Relaxed structures: BiFeO3

In BiFeO3, the spins of the Fe atoms were started parallel, alternating in sign from one plane of Fe to the next, or absent. The atoms, the lattice and the sizes of the moments relaxed in each state.

BiFeO3 (R3c), spins ferromagnetic, relaxed in PBEsol:
{"group": "R3c", "cell": {"a": 5.454, "c": 13.38}, "sites": [["Bi", "6a", 0, 0, 0.0096], ["Fe", "6a", 0, 0, 0.2846], ["O", "18b", 0.0116, 0.4454, 0.0429]]}

BiFeO3 (R3c), spins alternating (0001) planes, relaxed in PBEsol:
{"group": "R3c", "cell": {"a": 5.544, "c": 13.648}, "sites": [["Bi", "6a", 0, 0, 0.496], ["Fe", "6a", 0, 0, 0.2228], ["O", "18b", 0.103, 0.3505, 0.286]]}

BiFeO3 (R3c), no spin, relaxed in PBEsol:
{"group": "R3c", "cell": {"a": 5.402, "c": 12.852}, "sites": [["Bi", "6a", 0, 0, 0.016], ["Fe", "6a", 0, 0, 0.2812], ["O", "18b", 0.0156, 0.4397, 0.0419]]}
